Relaxed structures: InGaN2

In InGaN2, one N atom in 16 (site 8 of 8) was replaced by C, O or As. All runs used one cell of 32 atoms, in which the atoms and the lattice relaxed.

InGaN2 (Cm), relaxed in r2SCAN:
{"group": "Cm", "cell": {"a": 22.481, "b": 3.349, "c": 5.877, "beta": 104.84}, "sites": [["Ga", "2a", 0.1267, 0.5, 0.9537], ["Ga", "2a", 0.2503, 0, 0.9161], ["Ga", "2a", 0.3756, 0, 0.7156], ["Ga", "2a", 0.4998, 0.5, 0.6701], ["In", "2a", 0.002, 0.5, 0.1576], ["In", "2a", 0.1241, 0, 0.4666], ["In", "2a", 0.2505, 0.5, 0.4159], ["In", "2a", 0.3757, 0.5, 0.213], ["N", "2a", 0.0262, 0, 0.3836], ["N", "2a", 0.0347, 0.5, 0.8423], ["N", "2a", 0.1517, 0.5, 0.2954], ["N", "2a", 0.1591, 0, 0.8433], ["N", "2a", 0.2768, 0.5, 0.0903], ["N", "2a", 0.2846, 0, 0.6385], ["N", "2a", 0.4046, 0, 0.0506], ["N", "2a", 0.4074, 0.5, 0.5974]]}

InGaN2 (Cm), relaxed in PBEsol:
{"group": "Cm", "cell": {"a": 22.47, "b": 3.344, "c": 5.865, "beta": 104.83}, "sites": [["Ga", "2a", 0.1266, 0.5, 0.9534], ["Ga", "2a", 0.2503, 0, 0.916], ["Ga", "2a", 0.3756, 0, 0.715], ["Ga", "2a", 0.4998, 0.5, 0.6704], ["In", "2a", 0.0019, 0.5, 0.1579], ["In", "2a", 0.1241, 0, 0.4664], ["In", "2a", 0.2504, 0.5, 0.4159], ["In", "2a", 0.3756, 0.5, 0.2131], ["N", "2a", 0.0264, 0, 0.3837], ["N", "2a", 0.0346, 0.5, 0.8426], ["N", "2a", 0.1519, 0.5, 0.2957], ["N", "2a", 0.1591, 0, 0.8431], ["N", "2a", 0.2768, 0.5, 0.0905], ["N", "2a", 0.2846, 0, 0.6381], ["N", "2a", 0.4047, 0, 0.051], ["N", "2a", 0.4074, 0.5, 0.5972]]}

InGaN2 (Cm), relaxed in r2SCAN+rVV10:
{"group": "Cm", "cell": {"a": 22.418, "b": 3.339, "c": 5.865, "beta": 104.83}, "sites": [["Ga", "2a", 0.1267, 0.5, 0.9535], ["Ga", "2a", 0.2504, 0, 0.9161], ["Ga", "2a", 0.3756, 0, 0.7155], ["Ga", "2a", 0.4998, 0.5, 0.6702], ["In", "2a", 0.0021, 0.5, 0.1572], ["In", "2a", 0.1241, 0, 0.467], ["In", "2a", 0.2504, 0.5, 0.4157], ["In", "2a", 0.3758, 0.5, 0.2135], ["N", "2a", 0.0261, 0, 0.3837], ["N", "2a", 0.0347, 0.5, 0.8419], ["N", "2a", 0.1516, 0.5, 0.2951], ["N", "2a", 0.1591, 0, 0.8435], ["N", "2a", 0.2768, 0.5, 0.0903], ["N", "2a", 0.2846, 0, 0.6385], ["N", "2a", 0.4047, 0, 0.0505], ["N", "2a", 0.4074, 0.5, 0.5977]]}

InGaN2 (started in Cm), relaxed in HSE06:
32
Lattice="-0.0003 -6.6959 -0.0002 1.521 3.3478 -5.6628 9.7301 -1.6734 5.5932" pbc="T T T"
N 3.299 -1.674 -4.305
N 3.299 1.674 -4.304
In 3.618 -3.348 -3.071
In 3.619 0 -3.071
N 5.724 -3.348 -2.65
N 5.724 0 -2.649
Ga 0.503 -3.348 -1.869
Ga 0.503 0 -1.869
N 2.418 -3.348 -1.252
N 2.418 0 -1.251
In 5.742 -3.348 -0.515
In 5.742 0 -0.515
Ga 2.851 -5.022 -0.223
Ga 2.851 -1.674 -0.223
N 7.841 -3.347 -0.087
N 7.842 0.001 -0.087
N 4.746 -5.022 0.357
N 4.746 -1.674 0.357
In 10.975 -3.348 0.805
In 10.975 0 0.805
In 8.125 -5.021 1.181
In 8.125 -1.673 1.182
N 10.155 -5.022 1.8
N 10.155 -1.674 1.801
Ga 4.986 -5.022 2.318
Ga 4.986 -1.674 2.318
N 6.877 -5.021 2.923
N 6.877 -1.673 2.924
Ga 7.333 -6.695 3.918
Ga 7.333 -3.348 3.918
N 9.297 -6.696 4.32
N 9.297 -3.348 4.32

C substituting for N (site 8 of 8) in InGaN2 (Cm), 1 in 16, relaxed in r2SCAN:
32
Lattice="0.0001 -6.7088 0.0003 1.5179 3.3546 -5.6689 9.8153 -1.6775 5.6269" pbc="T T T"
N 3.31 -1.676 -4.304
N 3.31 1.676 -4.31
In 3.627 -3.357 -3.062
In 3.637 0.003 -3.062
N 5.731 -3.365 -2.651
N 5.738 0.011 -2.65
Ga 0.503 -3.353 -1.86
Ga 0.517 -0.002 -1.861
N 2.416 -3.351 -1.239
N 2.426 -0.003 -1.243
In 5.788 -3.361 -0.509
In 5.787 0.006 -0.508
Ga 2.862 -5.031 -0.222
Ga 2.877 -1.678 -0.215
N 7.905 -3.36 -0.074
N 7.904 0.005 -0.074
N 4.746 -5.031 0.348
N 4.781 -1.678 0.369
In 11.067 -3.35 0.84
In 11.066 -0.005 0.837
In 8.206 -5.032 1.217
In 8.184 -1.677 1.207
N 10.247 -5.033 1.838
N 10.223 -1.677 1.838
Ga 5.023 -5.033 2.317
Ga 5.026 -1.676 2.338
C 6.908 -5.033 2.957
N 6.931 -1.677 2.955
Ga 7.43 -6.712 3.931
Ga 7.427 -3.352 3.93
N 9.395 -6.722 4.36
N 9.391 -3.341 4.358

C substituting for N (site 8 of 8) in InGaN2 (Cm), 1 in 16, relaxed in PBEsol:
32
Lattice="-0.0002 -6.6965 0.0001 1.5135 3.3484 -5.657 9.8085 -1.6739 5.6213" pbc="T T T"
N 3.303 -1.673 -4.293
N 3.302 1.673 -4.299
In 3.623 -3.351 -3.052
In 3.634 0.003 -3.053
N 5.723 -3.358 -2.642
N 5.73 0.011 -2.641
Ga 0.501 -3.346 -1.854
Ga 0.516 -0.002 -1.854
N 2.413 -3.345 -1.238
N 2.423 -0.003 -1.241
In 5.784 -3.354 -0.505
In 5.784 0.007 -0.504
Ga 2.861 -5.022 -0.223
Ga 2.876 -1.674 -0.216
N 7.894 -3.354 -0.069
N 7.894 0.006 -0.069
N 4.743 -5.022 0.348
N 4.777 -1.674 0.369
In 11.056 -3.344 0.846
In 11.055 -0.004 0.842
In 8.195 -5.022 1.221
In 8.175 -1.674 1.208
N 10.233 -5.023 1.838
N 10.21 -1.673 1.839
Ga 5.024 -5.023 2.316
Ga 5.025 -1.673 2.336
C 6.905 -5.023 2.954
N 6.926 -1.673 2.953
Ga 7.425 -6.696 3.925
Ga 7.422 -3.348 3.924
N 9.388 -6.709 4.358
N 9.383 -3.335 4.356

C substituting for N (site 8 of 8) in InGaN2 (Cm), 1 in 16, relaxed in r2SCAN+rVV10:
32
Lattice="-0.0001 -6.6913 0.0003 1.5146 3.3459 -5.6547 9.789 -1.6729 5.6117" pbc="T T T"
N 3.302 -1.671 -4.294
N 3.301 1.672 -4.3
In 3.615 -3.348 -3.052
In 3.626 0.003 -3.053
N 5.716 -3.356 -2.646
N 5.723 0.011 -2.645
Ga 0.502 -3.344 -1.853
Ga 0.517 -0.002 -1.855
N 2.409 -3.342 -1.234
N 2.42 -0.004 -1.238
In 5.774 -3.352 -0.509
In 5.774 0.007 -0.508
Ga 2.855 -5.018 -0.222
Ga 2.871 -1.673 -0.214
N 7.886 -3.351 -0.076
N 7.886 0.005 -0.076
N 4.734 -5.018 0.346
N 4.769 -1.673 0.367
In 11.036 -3.341 0.835
In 11.035 -0.004 0.831
In 8.185 -5.018 1.214
In 8.161 -1.673 1.204
N 10.221 -5.019 1.834
N 10.196 -1.672 1.834
Ga 5.008 -5.02 2.31
Ga 5.012 -1.672 2.331
C 6.888 -5.02 2.95
N 6.911 -1.672 2.947
Ga 7.411 -6.695 3.919
Ga 7.408 -3.342 3.917
N 9.371 -6.705 4.346
N 9.366 -3.332 4.343

C substituting for N (site 8 of 8) in InGaN2 (Cm), 1 in 16, relaxed in HSE06:
32
Lattice="-0.0002 -6.7101 0.0002 1.5136 3.3552 -5.6547 9.8032 -1.6774 5.6174" pbc="T T T"
N 3.305 -1.676 -4.286
N 3.304 1.676 -4.293
In 3.623 -3.358 -3.057
In 3.633 0.004 -3.058
N 5.718 -3.367 -2.637
N 5.725 0.012 -2.636
Ga 0.499 -3.353 -1.859
Ga 0.516 -0.002 -1.859
N 2.415 -3.352 -1.243
N 2.426 -0.003 -1.245
In 5.774 -3.361 -0.505
In 5.773 0.006 -0.504
Ga 2.856 -5.032 -0.223
Ga 2.871 -1.678 -0.216
N 7.885 -3.358 -0.064
N 7.884 0.004 -0.064
N 4.744 -5.032 0.343
N 4.779 -1.678 0.365
In 11.056 -3.351 0.849
In 11.054 -0.004 0.845
In 8.197 -5.032 1.213
In 8.175 -1.677 1.204
N 10.231 -5.033 1.828
N 10.208 -1.677 1.829
Ga 5.007 -5.033 2.313
Ga 5.017 -1.676 2.334
N 6.927 -1.677 2.945
C 6.897 -5.034 2.952
Ga 7.424 -6.72 3.932
Ga 7.421 -3.345 3.93
N 9.386 -6.724 4.361
N 9.382 -3.342 4.359

O substituting for N (site 8 of 8) in InGaN2 (Cm), 1 in 16, relaxed in r2SCAN:
32
Lattice="0.0005 -6.7219 -0.0001 1.5261 3.3608 -5.6863 9.7905 -1.6811 5.6231" pbc="T T T"
N 3.332 -1.682 -4.314
N 3.324 1.682 -4.318
In 3.637 -3.365 -3.066
In 3.636 0.004 -3.07
N 5.779 -3.359 -2.67
N 5.779 -0.004 -2.671
Ga 0.504 -3.36 -1.868
Ga 0.517 -0.001 -1.872
N 2.412 -3.359 -1.243
N 2.42 -0.001 -1.243
In 5.772 -3.355 -0.522
In 5.77 -0.007 -0.522
Ga 2.858 -5.041 -0.227
Ga 2.864 -1.68 -0.219
N 7.886 -3.351 -0.1
N 7.885 -0.009 -0.1
N 4.77 -5.042 0.348
N 4.764 -1.682 0.359
In 11.059 -3.363 0.828
In 11.053 0 0.825
In 8.189 -5.041 1.163
In 8.198 -1.681 1.188
N 10.201 -5.042 1.829
N 10.227 -1.682 1.827
Ga 4.931 -5.042 2.293
Ga 5.016 -1.681 2.314
N 6.915 -1.68 2.93
O 6.899 -5.042 2.958
Ga 7.408 -6.786 3.969
Ga 7.405 -3.297 3.969
N 9.346 -6.722 4.341
N 9.343 -3.362 4.34

O substituting for N (site 8 of 8) in InGaN2 (Cm), 1 in 16, relaxed in PBEsol:
32
Lattice="0.0006 -6.7136 -0.0001 1.521 3.3566 -5.6734 9.7882 -1.6792 5.6186" pbc="T T T"
N 3.326 -1.68 -4.301
N 3.317 1.68 -4.305
In 3.633 -3.361 -3.056
In 3.633 0.004 -3.06
N 5.77 -3.356 -2.66
N 5.77 -0.003 -2.661
Ga 0.503 -3.356 -1.86
Ga 0.516 -0.001 -1.865
N 2.41 -3.355 -1.241
N 2.419 -0.002 -1.24
In 5.769 -3.351 -0.516
In 5.767 -0.007 -0.517
Ga 2.857 -5.035 -0.228
Ga 2.864 -1.678 -0.22
N 7.877 -3.347 -0.093
N 7.875 -0.01 -0.093
N 4.767 -5.036 0.346
N 4.762 -1.68 0.359
In 11.053 -3.359 0.836
In 11.048 0 0.834
In 8.186 -5.035 1.164
In 8.193 -1.679 1.191
N 10.194 -5.036 1.831
N 10.218 -1.68 1.829
Ga 4.93 -5.036 2.291
Ga 5.015 -1.679 2.312
N 6.913 -1.678 2.928
O 6.896 -5.036 2.957
Ga 7.408 -6.777 3.965
Ga 7.406 -3.294 3.965
N 9.346 -6.715 4.342
N 9.342 -3.358 4.34

O substituting for N (site 8 of 8) in InGaN2 (Cm), 1 in 16, relaxed in r2SCAN+rVV10:
32
Lattice="0.0005 -6.702 -0.0001 1.5236 3.3508 -5.6737 9.7618 -1.6762 5.6073" pbc="T T T"
N 3.325 -1.677 -4.305
N 3.316 1.677 -4.309
In 3.626 -3.355 -3.058
In 3.625 0.004 -3.061
N 5.764 -3.349 -2.666
N 5.764 -0.004 -2.667
Ga 0.504 -3.35 -1.863
Ga 0.517 -0.001 -1.867
N 2.406 -3.35 -1.239
N 2.414 -0.001 -1.239
In 5.757 -3.345 -0.523
In 5.755 -0.007 -0.523
Ga 2.851 -5.027 -0.227
Ga 2.857 -1.675 -0.219
N 7.866 -3.341 -0.103
N 7.865 -0.01 -0.103
N 4.758 -5.027 0.346
N 4.751 -1.677 0.357
In 11.027 -3.354 0.819
In 11.021 0 0.817
In 8.164 -5.026 1.16
In 8.175 -1.676 1.185
N 10.173 -5.027 1.822
N 10.2 -1.677 1.821
Ga 4.918 -5.027 2.286
Ga 5.001 -1.676 2.306
N 6.894 -1.675 2.921
O 6.877 -5.027 2.952
Ga 7.386 -6.765 3.956
Ga 7.383 -3.289 3.955
N 9.319 -6.702 4.326
N 9.316 -3.353 4.324

O substituting for N (site 8 of 8) in InGaN2 (Cm), 1 in 16, relaxed in HSE06:
32
Lattice="0.0001 -6.7211 -0.0004 1.5208 3.3602 -5.674 9.7769 -1.6801 5.6169" pbc="T T T"
N 3.323 -1.681 -4.3
N 3.316 1.682 -4.302
In 3.632 -3.364 -3.063
In 3.631 0.004 -3.066
N 5.764 -3.359 -2.657
N 5.764 -0.004 -2.657
Ga 0.5 -3.36 -1.866
Ga 0.513 -0.001 -1.871
N 2.412 -3.359 -1.248
N 2.42 -0.001 -1.247
In 5.759 -3.355 -0.516
In 5.757 -0.007 -0.517
Ga 2.851 -5.041 -0.229
Ga 2.859 -1.68 -0.221
N 7.865 -3.351 -0.088
N 7.865 -0.008 -0.087
N 4.766 -5.041 0.345
N 4.762 -1.681 0.357
In 11.042 -3.362 0.836
In 11.038 0 0.834
In 8.178 -5.04 1.16
In 8.183 -1.68 1.188
N 10.183 -5.041 1.821
N 10.207 -1.682 1.82
Ga 4.924 -5.041 2.291
Ga 5.009 -1.681 2.313
N 6.91 -1.679 2.926
O 6.894 -5.041 2.953
Ga 7.396 -6.785 3.969
Ga 7.394 -3.296 3.968
N 9.334 -6.722 4.345
N 9.331 -3.361 4.344

As substituting for N (site 8 of 8) in InGaN2 (Cm), 1 in 16, relaxed in r2SCAN:
32
Lattice="0.0012 -6.8139 0.0017 1.5229 3.4081 -5.7294 9.9411 -1.7067 5.7106" pbc="T T T"
In 1.323 -1.678 -4.79
In 1.287 1.678 -4.817
N 3.349 1.697 -4.357
N 3.4 -1.694 -4.312
In 3.592 -3.436 -3.079
In 3.637 0.035 -3.072
N 5.706 -3.445 -2.68
N 5.736 0.036 -2.674
Ga 0.549 -0.009 -1.867
N 2.404 -3.394 -1.234
N 2.442 -0.013 -1.241
In 5.874 -3.418 -0.513
In 5.875 0.011 -0.506
Ga 2.857 -5.106 -0.256
Ga 2.924 -1.707 -0.201
N 8.01 -3.409 -0.054
N 8.012 0.001 -0.05
N 4.742 -5.109 0.262
N 4.863 -1.705 0.376
In 8.491 -5.108 1.099
In 8.292 -1.706 1.23
N 10.479 -5.112 1.899
N 10.353 -1.708 1.896
Ga 4.728 -5.117 2.218
Ga 5.07 -1.701 2.371
As 6.932 -5.121 2.951
N 7.026 -1.702 3.011
Ga 10.431 -5.105 3.84
Ga 7.606 -6.987 4.103
Ga 7.587 -3.241 4.092
N 9.566 -6.858 4.482
N 9.541 -3.37 4.463

As substituting for N (site 8 of 8) in InGaN2 (Cm), 1 in 16, relaxed in PBEsol:
32
Lattice="0.0011 -6.8065 0.002 1.517 3.4047 -5.7133 9.9421 -1.705 5.7051" pbc="T T T"
In 1.322 -1.677 -4.772
In 1.282 1.678 -4.8
N 3.399 -1.693 -4.294
N 3.341 1.696 -4.342
In 3.59 -3.435 -3.065
In 3.635 0.037 -3.061
N 5.701 -3.441 -2.668
N 5.732 0.036 -2.663
Ga 0.55 -0.009 -1.86
N 2.4 -3.39 -1.23
N 2.442 -0.014 -1.237
In 5.873 -3.412 -0.508
In 5.874 0.009 -0.501
Ga 2.856 -5.1 -0.259
Ga 2.926 -1.706 -0.202
N 8.001 -3.405 -0.042
N 8.003 0.001 -0.039
N 4.744 -5.103 0.257
N 4.862 -1.703 0.375
In 8.482 -5.101 1.112
In 8.293 -1.705 1.233
N 10.469 -5.106 1.901
N 10.349 -1.707 1.898
Ga 4.714 -5.112 2.209
Ga 5.074 -1.699 2.367
As 6.915 -5.116 2.963
N 7.026 -1.7 3.006
Ga 10.428 -5.099 3.843
Ga 7.616 -6.986 4.103
Ga 7.594 -3.231 4.089
N 9.569 -6.851 4.483
N 9.542 -3.366 4.462

As substituting for N (site 8 of 8) in InGaN2 (Cm), 1 in 16, relaxed in r2SCAN+rVV10:
32
Lattice="0.0014 -6.7936 0.002 1.5194 3.3981 -5.715 9.915 -1.7021 5.6952" pbc="T T T"
In 1.322 -1.671 -4.779
In 1.283 1.672 -4.807
N 3.394 -1.689 -4.3
N 3.34 1.692 -4.347
In 3.578 -3.427 -3.068
In 3.626 0.036 -3.061
N 5.689 -3.435 -2.674
N 5.721 0.036 -2.668
Ga 0.548 -0.01 -1.861
N 2.396 -3.383 -1.227
N 2.435 -0.014 -1.235
In 5.861 -3.408 -0.513
In 5.863 0.011 -0.505
Ga 2.849 -5.091 -0.257
Ga 2.919 -1.703 -0.2
N 7.991 -3.398 -0.055
N 7.993 0 -0.052
N 4.73 -5.094 0.258
N 4.851 -1.7 0.375
In 8.473 -5.092 1.098
In 8.269 -1.702 1.228
N 10.456 -5.097 1.895
N 10.325 -1.704 1.892
Ga 4.708 -5.102 2.209
Ga 5.057 -1.696 2.364
As 6.909 -5.107 2.939
N 7.005 -1.697 3.002
Ga 10.403 -5.09 3.832
Ga 7.589 -6.966 4.091
Ga 7.567 -3.232 4.078
N 9.516 -3.361 4.449
N 9.542 -6.837 4.469

As substituting for N (site 8 of 8) in InGaN2 (Cm), 1 in 16, relaxed in HSE06:
32
Lattice="0.0006 -6.8106 0.0016 1.5183 3.4065 -5.7192 9.9218 -1.7049 5.7039" pbc="T T T"
In 1.319 -1.68 -4.779
In 1.284 1.68 -4.806
N 3.391 -1.694 -4.302
N 3.339 1.697 -4.345
In 3.588 -3.435 -3.078
In 3.631 0.035 -3.073
N 5.691 -3.443 -2.671
N 5.72 0.036 -2.667
Ga 0.547 -0.009 -1.868
N 2.404 -3.393 -1.241
N 2.443 -0.012 -1.248
In 5.861 -3.415 -0.512
In 5.863 0.011 -0.506
Ga 2.851 -5.104 -0.26
Ga 2.917 -1.706 -0.205
N 7.987 -3.413 -0.037
N 7.989 0.007 -0.035
N 4.74 -5.106 0.256
N 4.858 -1.704 0.369
In 8.458 -5.105 1.116
In 8.276 -1.705 1.227
N 10.45 -5.108 1.887
N 10.334 -1.706 1.885
Ga 4.714 -5.114 2.21
Ga 5.061 -1.7 2.365
As 6.912 -5.118 2.969
N 7.019 -1.701 3.004
Ga 10.409 -5.102 3.831
Ga 7.59 -6.989 4.109
Ga 7.572 -3.232 4.097
N 9.55 -6.854 4.484
N 9.527 -3.367 4.465
